Nb2TiPdSi4 (Pm)

Nb2TiPdSi4 was modelled from Hf2TiPdSi4 (Pm; itself made from TiSi by substitution) by replacing Hf by Nb.

Method
GPAW relaxed the cell in PBEsol, with GPAW's PBE PAW data sets, plane waves to 550 eV, Gaussian smearing of 0.1 eV. A copy was also relaxed with the machine-learned potential PET-OMAD-S and optB88-vdW (VASP).

Computing times, on virtual CPUs of a shared Intel Xeon server
Method | k-points | One run
PBEsol (GPAW) | 7×10×6 | 90 s on 8 CPUs
optB88-vdW (VASP) | 7×10×6 | not given
PET-OMAD-S | n/a | under 1 s on 1 CPU
One run is the wall time to compute the 8-atom cell from scratch, at fixed geometry with those k-points, plus any analysis of its bands, orbitals and charges, which differs between methods.

The density of states is a broadened average over interpolated bands, and can be 20% or more from the value at the Fermi level itself.

Structure
Monoclinic, Pm (No. 6), with a = 5.164 Å, b = 3.606 Å, c = 6.452 Å, β = 98.9°
Si 1b (0.922, 1/2, 0.602), 1a (0.151, 0, 0.440), 1a (0.302, 0, 0.906), 1b (0.626, 1/2, 0.055)
Ti 1b (0.423, 1/2, 0.645)
Pd 1a (0.805, 0, 0.852)
Nb 1a (0.631, 0, 0.349), 1b (0.142, 1/2, 0.151)

Properties
Property | PBEsol | PET-OMAD-S | optB88-vdW
Formation energy (eV/atom) | −0.538 | −0.566 | −0.382
Volume per atom (Å³) | 14.84 | 14.83 | 15.47
Bulk modulus (GPa) | n/a | 153 | n/a
Density of states at E_F (states/eV per atom) | 0.43 | n/a | 0.45

It has no band gap in PBEsol. r2SCAN in the program GPAW has no result, as its relaxation didn't settle in 14 steps.

Stability
At 0 K, PET-OMAD-S finds it unstable, with imaginary vibration in a supercell of 64 atoms (down to 38i cm⁻¹).